Relaxed structures: LaCoSi3

In LaCoSi3, one La atom in 5 was replaced by Sr or Sm. All runs used one cell of 25 atoms, in which the atoms and the lattice relaxed.

Sr substituting for La in LaCoSi3 (I4mm), 1 in 5, relaxed in r2SCAN (VASP):
{"group": "I4", "cell": {"a": 9.298, "c": 9.668}, "sites": [["Co", "2a", 0, 0, 0.3456], ["Co", "8c", 0.1002, 0.3014, 0.8432], ["La", "8c", 0.1003, 0.3001, 0.5002], ["Si", "2a", 0, 0, 0.5814], ["Si", "4b", 0, 0.5, 0.2435], ["Si", "8c", 0.0995, 0.8006, 0.2432], ["Si", "8c", 0.0997, 0.2985, 0.0795], ["Si", "8c", 0.101, 0.7984, 0.7444], ["Sr", "2a", 0, 0, 0.9934]]}

Sr substituting for La in LaCoSi3 (I4mm), 1 in 5, relaxed in PBEsol (VASP):
{"group": "I4", "cell": {"a": 9.235, "c": 9.604}, "sites": [["Co", "2a", 0, 0, 0.3458], ["Co", "8c", 0.1001, 0.3014, 0.8433], ["La", "8c", 0.1002, 0.3001, 0.5], ["Si", "2a", 0, 0, 0.5808], ["Si", "4b", 0, 0.5, 0.2436], ["Si", "8c", 0.0996, 0.8005, 0.2437], ["Si", "8c", 0.0996, 0.2986, 0.0787], ["Si", "8c", 0.101, 0.7986, 0.7446], ["Sr", "2a", 0, 0, 0.9943]]}
